Relaxed structures: W2SSe3

In W2SSe3, every W atom was replaced by Mo or Re. Each began in the structure of W2SSe3, and the atoms and the lattice relaxed within its symmetry.

Re2SSe3 (P3m1), unstable to distortion according to a learned potential, relaxed in PBE+D3(BJ) (GPAW):
{"group": "P3m1", "cell": {"a": 3.159, "c": 12.693}, "sites": [["Re", "1a", 0, 0, 0.7468], ["Re", "1c", "2/3", "1/3", 0.2611], ["S", "1a", 0, 0, 0.3794], ["Se", "1a", 0, 0, 0.1172], ["Se", "1c", "2/3", "1/3", 0.6096], ["Se", "1c", "2/3", "1/3", 0.8859]]}
